Relaxed structures: YSe

Biaxial strain was applied to YSe in the (001) plane. Positive strain is tensile. The atoms and the rest of the lattice relaxed, so that the only stress is the imposed one.

YSe (Fm-3m), -3% biaxial strain in the (001) plane, relaxed in PBEsol (GPAW):
{"group": "I4/mmm", "cell": {"a": 3.899, "c": 5.718}, "sites": [["Se", "2a", 0, 0, 0], ["Y", "2b", 0, 0, 0.5]]}

YSe (Fm-3m), -3% biaxial strain in the (001) plane, other dimensions held, relaxed in PBEsol (GPAW):
{"group": "I4/mmm", "cell": {"a": 3.899, "c": 5.684}, "sites": [["Se", "2a", 0, 0, 0], ["Y", "2b", 0, 0, 0.5]]}
